Relaxed structures: Ag3CuI4

In Ag3CuI4, every Ag atom was replaced by Na or Au. Each began in the structure of Ag3CuI4, and the atoms and the lattice relaxed within its symmetry.

Na3CuI4 (R-3m), held on the lattice of Ag3CuI4, relaxed in PBE:
{"group": "R-3m", "cell": {"a": 4.262, "c": 42.369}, "sites": [["Cu", "3a", 0, 0, 0], ["I", "6c", 0, 0, 0.1231], ["I", "6c", 0, 0, 0.3685], ["Na", "3b", 0, 0, 0.5], ["Na", "6c", 0, 0, 0.2537]]}
